Relaxed structures: K2ClBr

In K2ClBr, one Cl atom in 7 was replaced by O, S or Se. All runs used one cell of 28 atoms, in which the atoms and the lattice relaxed.

O substituting for Cl in K2ClBr (R-3m), 1 in 7, spin-polarized, relaxed in r2SCAN (VASP):
{"group": "R-3", "cell": {"a": 12.012, "c": 22.038}, "sites": [["Br", "3b", 0, 0, 0.5], ["Br", "18f", 0.0425, 0.2364, 0.1666], ["Cl", "18f", 0.0499, 0.2393, 0.6663], ["K", "6c", 0, 0, 0.2544], ["K", "18f", 0.0436, 0.2263, 0.9252], ["K", "18f", 0.0507, 0.2405, 0.4133], ["O", "3a", 0, 0, 0]]}

O substituting for Cl in K2ClBr (R-3m), 1 in 7, spin-polarized, relaxed in PBEsol (VASP):
{"group": "R-3", "cell": {"a": 11.922, "c": 21.892}, "sites": [["Br", "3a", 0, 0, 0], ["Br", "18f", 0.0426, 0.8063, 0.6664], ["Cl", "18f", 0.0498, 0.8106, 0.1663], ["K", "6c", 0, 0, 0.2457], ["K", "18f", 0.0437, 0.8172, 0.4252], ["K", "18f", 0.0507, 0.8101, 0.9134], ["O", "3b", 0, 0, 0.5]]}

S substituting for Cl in K2ClBr (R-3m), 1 in 7, spin-polarized, relaxed in r2SCAN (VASP):
{"group": "R-3", "cell": {"a": 12.16, "c": 22.137}, "sites": [["Br", "3a", 0, 0, 0], ["Br", "18f", 0.0493, 0.8129, 0.6648], ["Cl", "18f", 0.0439, 0.8101, 0.1666], ["K", "6c", 0, 0, 0.2468], ["K", "18f", 0.0465, 0.8088, 0.913], ["K", "18f", 0.0504, 0.8039, 0.4216], ["S", "3b", 0, 0, 0.5]]}

S substituting for Cl in K2ClBr (R-3m), 1 in 7, spin-polarized, relaxed in PBEsol (VASP):
{"group": "R-3", "cell": {"a": 12.07, "c": 21.957}, "sites": [["Br", "3b", 0, 0, 0.5], ["Br", "18f", 0.0491, 0.2361, 0.1646], ["Cl", "18f", 0.0438, 0.2337, 0.6666], ["K", "6c", 0, 0, 0.2531], ["K", "18f", 0.0467, 0.2379, 0.4131], ["K", "18f", 0.0503, 0.2462, 0.9219], ["S", "3a", 0, 0, 0]]}

Se substituting for Cl in K2ClBr (R-3m), 1 in 7, spin-polarized, relaxed in r2SCAN (VASP):
{"group": "R-3", "cell": {"a": 12.197, "c": 22.172}, "sites": [["Br", "3b", 0, 0, 0.5], ["Br", "18f", 0.0513, 0.2361, 0.1642], ["Cl", "18f", 0.0423, 0.2324, 0.6668], ["K", "6c", 0, 0, 0.2528], ["K", "18f", 0.0453, 0.237, 0.4129], ["K", "18f", 0.0523, 0.252, 0.9208], ["Se", "3a", 0, 0, 0]]}

Se substituting for Cl in K2ClBr (R-3m), 1 in 7, spin-polarized, relaxed in PBEsol (VASP):
{"group": "R-3", "cell": {"a": 12.112, "c": 21.975}, "sites": [["Br", "3a", 0, 0, 0], ["Br", "18f", 0.051, 0.8152, 0.664], ["Cl", "18f", 0.0422, 0.8099, 0.1668], ["K", "6c", 0, 0, 0.2473], ["K", "18f", 0.0454, 0.8083, 0.913], ["K", "18f", 0.0523, 0.8006, 0.421], ["Se", "3b", 0, 0, 0.5]]}
